Relaxed structures: Ta2NbN3

In Ta2NbN3, one Ta atom in 12 (3-fold site) was replaced by Zr, Hf or Bi. All runs used one cell of 36 atoms, in which the atoms and the lattice relaxed.

Ta2NbN3 (P-6), relaxed in r2SCAN (VASP):
{"group": "P-6", "cell": {"a": 5.217, "c": 2.913}, "sites": [["N", "3k", 0.392, 0.3887, 0.5], ["Nb", "1c", "1/3", "2/3", 0], ["Ta", "1b", 0, 0, 0.5], ["Ta", "1e", "2/3", "1/3", 0]]}

Zr substituting for Ta (3-fold site) in Ta2NbN3 (P-6), 1 in 12, relaxed in r2SCAN (VASP):
{"group": "R3", "cell": {"a": 9.05, "c": 17.514}, "sites": [["N", "9b", 0.1976, 0.7993, 0.6667], ["N", "9b", 0.2011, 0.7953, 0], ["N", "9b", 0.2017, 0.7951, 0.4999], ["N", "9b", 0.2017, 0.795, 0.8336], ["N", "9b", 0.2018, 0.7955, 0.3333], ["N", "9b", 0.2019, 0.7949, 0.1666], ["Nb", "9b", 0.0001, 0.3329, 0.5834], ["Nb", "9b", 0.0005, 0.3337, 0.4166], ["Ta", "3a", 0, 0, 0.1685], ["Ta", "3a", 0, 0, 0.3333], ["Ta", "3a", 0, 0, 0.5], ["Ta", "3a", 0, 0, 0.6667], ["Ta", "3a", 0, 0, 0.8315], ["Ta", "9b", 0.0005, 0.6668, 0.4166], ["Ta", "9b", 0.0006, 0.6667, 0.2501], ["Zr", "3a", 0, 0, 0]]}

Hf substituting for Ta (3-fold site) in Ta2NbN3 (P-6), 1 in 12, relaxed in r2SCAN (VASP):
{"group": "R3", "cell": {"a": 9.043, "c": 17.511}, "sites": [["Hf", "3a", 0, 0, 0.9999], ["N", "9b", 0.1989, 0.7979, 0.6667], ["N", "9b", 0.2012, 0.7953, 0], ["N", "9b", 0.2016, 0.7951, 0.4998], ["N", "9b", 0.2017, 0.795, 0.8335], ["N", "9b", 0.2018, 0.7953, 0.3333], ["N", "9b", 0.2018, 0.7949, 0.1667], ["Nb", "9b", 0.0001, 0.3336, 0.4167], ["Nb", "9b", 0.0002, 0.3338, 0.25], ["Ta", "3a", 0, 0, 0.1681], ["Ta", "3a", 0, 0, 0.3334], ["Ta", "3a", 0, 0, 0.5001], ["Ta", "3a", 0, 0, 0.6667], ["Ta", "3a", 0, 0, 0.8318], ["Ta", "9b", 0.0001, 0.667, 0.75], ["Ta", "9b", 0.0002, 0.6664, 0.25]]}

Hf substituting for Ta (3-fold site) in Ta2NbN3 (P-6), 1 in 12, relaxed in PBEsol (VASP):
{"group": "R3", "cell": {"a": 8.993, "c": 17.403}, "sites": [["Hf", "3a", 0, 0, 0.9999], ["N", "9b", 0.1988, 0.7989, 0.6667], ["N", "9b", 0.2011, 0.7963, 0], ["N", "9b", 0.2016, 0.7961, 0.4999], ["N", "9b", 0.2016, 0.7963, 0.3333], ["N", "9b", 0.2016, 0.796, 0.8335], ["N", "9b", 0.2017, 0.7959, 0.1666], ["Nb", "9b", 0.0001, 0.3331, 0.75], ["Nb", "9b", 0.0002, 0.3331, 0.5833], ["Ta", "3a", 0, 0, 0.1681], ["Ta", "3a", 0, 0, 0.3333], ["Ta", "3a", 0, 0, 0.5], ["Ta", "3a", 0, 0, 0.6667], ["Ta", "3a", 0, 0, 0.8318], ["Ta", "9b", 0.0001, 0.667, 0.75], ["Ta", "9b", 0.0002, 0.6672, 0.5834]]}

Bi substituting for Ta (3-fold site) in Ta2NbN3 (P-6), 1 in 12, relaxed in r2SCAN (VASP):
{"group": "R3", "cell": {"a": 9.124, "c": 17.444}, "sites": [["Bi", "3a", 0, 0, 0.0001], ["N", "9b", 0.1877, 0.8093, 0.6667], ["N", "9b", 0.2005, 0.7949, 0], ["N", "9b", 0.2016, 0.7946, 0.5016], ["N", "9b", 0.2016, 0.7941, 0.8322], ["N", "9b", 0.2019, 0.7965, 0.3333], ["N", "9b", 0.2021, 0.7944, 0.1663], ["Nb", "9b", 0.004, 0.3346, 0.2494], ["Nb", "9b", 0.004, 0.3345, 0.4172], ["Ta", "3a", 0, 0, 0.1692], ["Ta", "3a", 0, 0, 0.3329], ["Ta", "3a", 0, 0, 0.5], ["Ta", "3a", 0, 0, 0.6672], ["Ta", "3a", 0, 0, 0.8311], ["Ta", "9b", 0.004, 0.6697, 0.2497], ["Ta", "9b", 0.0042, 0.6698, 0.417]]}

Bi substituting for Ta (3-fold site) in Ta2NbN3 (P-6), 1 in 12, relaxed in PBEsol (VASP):
{"group": "R3", "cell": {"a": 9.071, "c": 17.343}, "sites": [["Bi", "3a", 0, 0, 0.0001], ["N", "9b", 0.1876, 0.8104, 0.6667], ["N", "9b", 0.2006, 0.796, 0], ["N", "9b", 0.2015, 0.7956, 0.5015], ["N", "9b", 0.2016, 0.7973, 0.3333], ["N", "9b", 0.2016, 0.7951, 0.8323], ["N", "9b", 0.202, 0.7954, 0.1662], ["Nb", "9b", 0.0039, 0.3345, 0.2495], ["Nb", "9b", 0.004, 0.3345, 0.4172], ["Ta", "3a", 0, 0, 0.1692], ["Ta", "3a", 0, 0, 0.3329], ["Ta", "3a", 0, 0, 0.4999], ["Ta", "3a", 0, 0, 0.6671], ["Ta", "3a", 0, 0, 0.8311], ["Ta", "9b", 0.0038, 0.6696, 0.2496], ["Ta", "9b", 0.004, 0.6696, 0.417]]}
